Relaxed structures: LiAg3O2

Biaxial strain was applied to LiAg3O2 in the (001) plane. Positive strain is tensile. The atoms and the rest of the lattice relaxed, so that the only stress is the imposed one.

LiAg3O2 (Ibam), +0.75% biaxial strain in the (001) plane, relaxed in PBEsol (VASP):
{"group": "Ibam", "cell": {"a": 5.965, "b": 9.874, "c": 5.609}, "sites": [["Ag", "4c", 0, 0, 0], ["Ag", "8e", 0.25, 0.25, 0.25], ["Li", "4b", 0, 0.5, 0.25], ["O", "8j", 0.1834, 0.4039, 0.5]]}

LiAg3O2 (Ibam), +1.5% biaxial strain in the (001) plane, relaxed in PBEsol (VASP):
{"group": "Ibam", "cell": {"a": 6.009, "b": 9.948, "c": 5.582}, "sites": [["Ag", "4c", 0, 0, 0], ["Ag", "8e", 0.25, 0.25, 0.25], ["Li", "4b", 0, 0.5, 0.25], ["O", "8j", 0.1852, 0.4039, 0.5]]}

LiAg3O2 (Ibam), +2.25% biaxial strain in the (001) plane, relaxed in PBEsol (VASP):
{"group": "Ibam", "cell": {"a": 6.054, "b": 10.021, "c": 5.557}, "sites": [["Ag", "4c", 0, 0, 0], ["Ag", "8e", 0.25, 0.25, 0.25], ["Li", "4b", 0, 0.5, 0.25], ["O", "8j", 0.187, 0.404, 0.5]]}

LiAg3O2 (Ibam), +2.25% biaxial strain in the (001) plane, other dimensions held, relaxed in PBEsol (VASP):
{"group": "Ibam", "cell": {"a": 6.054, "b": 10.021, "c": 5.638}, "sites": [["Ag", "4c", 0, 0, 0], ["Ag", "8e", 0.25, 0.25, 0.25], ["Li", "4b", 0, 0.5, 0.25], ["O", "8j", 0.1877, 0.4028, 0.5]]}
